Computed properties of Ba6AlGa3Ge2Si2 (P1)

This crystal was modelled from Ba3Al2GeSi (Imm2) by rearranging the Si and Ge atoms into a pattern of space group C2/c, then replacing 75% of the Al by Ga in an ordered pattern.

Method
The geometry is from r2SCAN (VASP, 520 eV cutoff). Values from PBEsol (GPAW) and the machine-learned potential MACE-MPA-0 follow a separate relaxation.

Computing times, on virtual CPUs of a shared Intel Xeon server
Method | k-points | One run
r2SCAN (VASP) | 5×5×5 | not given
r2SCAN (GPAW) | 5×5×5 | 5 min on 8 CPUs
PBEsol (GPAW) | 5×5×5 | 2.6 min on 8 CPUs
MACE-MPA-0 | n/a | under 1 s on 1 CPU
One run is the wall time to compute the 14-atom cell from scratch, at fixed geometry with those k-points, plus any analysis of its bands, orbitals and charges, which differs between methods.

The density of states is a broadened average over interpolated bands, and can be 20% or more from the value at the Fermi level itself.

Structure
The crystal is triclinic (P1). Its primitive cell in fractional coordinates:
a, b, c = 6.672, 6.672, 10.466 Å; α, β, γ = 86.93°, 108.6°, 99.7°
Ga 0.1323 0.7525 0.7585
Ga 0.6261 0.2471 0.7585
Ga 0.0011 0.7479 0.5079
Al 0.5045 0.2515 0.505
Si 0.4482 0.9996 0.8961
Si 0.6852 0.5002 0.3696
Ge 0.9502 0.5002 0.901
Ge 0.1827 0.001 0.3651
Ba 0.999 0.001 0.997
Ba 0.4986 0.4987 0.9982
Ba 0.1304 0.5041 0.2663
Ba 0.6359 0.9967 0.2649
Ba 0.5677 0.7493 0.6348
Ba 0.0668 0.2503 0.6346

Properties
Property | r2SCAN | PBEsol | MACE-MPA-0
Formation energy (eV/atom) | −0.597 | −0.509 | −0.489
Volume per atom (Å³) | 31.09 | 30.18 | 31.06
Density of states within 0.4 eV of E_F (states/eV per atom) | 0.39 | 0.50 | n/a

It has no band gap in r2SCAN.